Hexagonal InAlTe3 from first principles

InAlTe3 was built from InAlS3 (P63/mmc; itself made from InGaO3 by substitution) by replacing S by Te.

Method
We optimised the atoms and lattice with plane-wave PBE in VASP, keeping the symmetry. We then ran r2SCAN (VASP) on the result. For comparison we relaxed it with the machine-learned potential PET-OMat-S.

Computing times, on virtual CPUs of a shared server
Method | k-points | One run
PBE (VASP) | 7×7×2 | 2.5 min on 1 CPU
r2SCAN (VASP) | 7×7×2 | 10 min on 2 CPUs
PET-OMat-S | n/a | under 1 s on 1 CPU
One run is the wall time to compute the 10-atom cell from scratch, at fixed geometry with those k-points, plus any analysis of its bands, orbitals and charges, which differs between methods.

A machine-learned potential finds that this structure, once disturbed, distorts and gains at least 101 meV per atom. The density of states is a broadened average over interpolated bands, and can be 20% or more from the value at the Fermi level itself. The orbitals' densities at the program's own Fermi level add up to more than the PBE density of states. Two such values in three are over 10% too low, and some by half.

Structure
The crystal is hexagonal, P63/mmc (No. 194), with a = 4.607 Å, c = 17.657 Å. Its sites are Al 2c (1/3, 2/3, 1/4); Te 4f (1/3, 2/3, 0.0891), 2b (0, 0, 1/4); In 2a (0, 0, 0).

Stability
At 0 K, PBE finds it unstable, with imaginary vibration at the zone centre (down to 79i cm⁻¹).

Properties
Property | Method and value
Formation energy (eV/atom) | PBE gives −0.193, PET-OMat-S gives −0.199
Volume per atom (Å³) | PBE gives 32.46, PET-OMat-S gives 32.48
Bulk modulus (GPa) | PBE gives 42, PET-OMat-S gives 40
Density of states at E_F (states/eV per atom) | PBE gives 0.13, r2SCAN gives 0.06
Shear modulus (GPa) | PBE gives 11, PET-OMat-S gives 6
Highest phonon at Γ (cm⁻¹) | PBE gives 291, PET-OMat-S gives 289

It has no band gap in PBE, and the states at the Fermi level are mainly Te p.